Relaxed structures: SnGeTe2

Shear strain was applied to SnGeTe2 between [1-100] and [0001]. The strain is the decrease of the right angle between them, in hundredths of a radian. Indices refer to the conventional cell of the ordered crystal (R-3m). On the cubic axes of the simpler crystal in which Ge and Sn aren't told apart, [0001] is of the type <111> and [1-100] is of the type <211>. Only the atoms relaxed in the strained cells.

SnGeTe2 (R-3m), +2.25% shear strain between [1-100] and [0001], relaxed in PBEsol (VASP):
{"group": "C2/m", "cell": {"a": 7.457, "b": 4.305, "c": 7.436, "beta": 108.23}, "sites": [["Ge", "2a", 0, 0, 0], ["Sn", "2d", 0, 0.5, 0.5], ["Te", "4i", 0.2435, 0.5, 0.2314]]}

SnGeTe2 (R-3m), +4.5% shear strain between [1-100] and [0001], relaxed in PBEsol (VASP):
{"group": "C2/m", "cell": {"a": 7.458, "b": 4.305, "c": 7.384, "beta": 107.08}, "sites": [["Ge", "2a", 0, 0, 0], ["Sn", "2d", 0, 0.5, 0.5], ["Te", "4i", 0.2432, 0.5, 0.2313]]}

SnGeTe2 (R-3m), +6.75% shear strain between [1-100] and [0001], relaxed in PBEsol (VASP):
{"group": "C2/m", "cell": {"a": 7.461, "b": 4.305, "c": 7.333, "beta": 105.91}, "sites": [["Ge", "2a", 0, 0, 0], ["Sn", "2d", 0, 0.5, 0.5], ["Te", "4i", 0.2429, 0.5, 0.2312]]}
